Relaxed structures: BeO

One point defect at a time was put into BeO: Be vacancy; O vacancy. The perfect cell has 32 atoms. Its lattice was held, and the atoms relaxed.

A neutral Be vacancy in BeO (P42/mnm), 32-atom cell, spin-polarized, relaxed in r2SCAN (VASP):
{"group": "Imm2", "cell": {"a": 6.522, "b": 10.746, "c": 6.522}, "sites": [["Be", "2a", 0, 0, 0.3257], ["Be", "2a", 0, 0, 0.6739], ["Be", "2b", 0, 0.5, 0.3358], ["Be", "4d", 0, 0.2504, 0.3256], ["Be", "4d", 0, 0.2516, 0.669], ["Be", "8e", 0.1742, 0.126, 0.0021], ["Be", "8e", 0.1752, 0.3764, 0.0028], ["O", "4c", 0.1878, 0, 0.5007], ["O", "4c", 0.2023, 0.5, 0.478], ["O", "4d", 0, 0.1251, 0.1891], ["O", "4d", 0, 0.1264, 0.8104], ["O", "4d", 0, 0.3658, 0.8222], ["O", "4d", 0, 0.3749, 0.1903], ["O", "8e", 0.1883, 0.2498, 0.5003]]}

A neutral O vacancy in BeO (P42/mnm), 32-atom cell, relaxed in r2SCAN (VASP):
{"group": "Imm2", "cell": {"a": 6.522, "b": 10.746, "c": 6.522}, "sites": [["Be", "4c", 0.1719, 0, 0.5042], ["Be", "4c", 0.174, 0.5, 0.4986], ["Be", "4d", 0, 0.1204, 0.8213], ["Be", "4d", 0, 0.1251, 0.1736], ["Be", "4d", 0, 0.375, 0.8263], ["Be", "4d", 0, 0.3751, 0.1741], ["Be", "8e", 0.1739, 0.2498, 0.4998], ["O", "2a", 0, 0, 0.3164], ["O", "2b", 0, 0.5, 0.3112], ["O", "2b", 0, 0.5, 0.6888], ["O", "4d", 0, 0.249, 0.6891], ["O", "4d", 0, 0.2499, 0.3109], ["O", "8e", 0.1883, 0.1245, 0.9991], ["O", "8e", 0.1893, 0.3753, 0.0009]]}
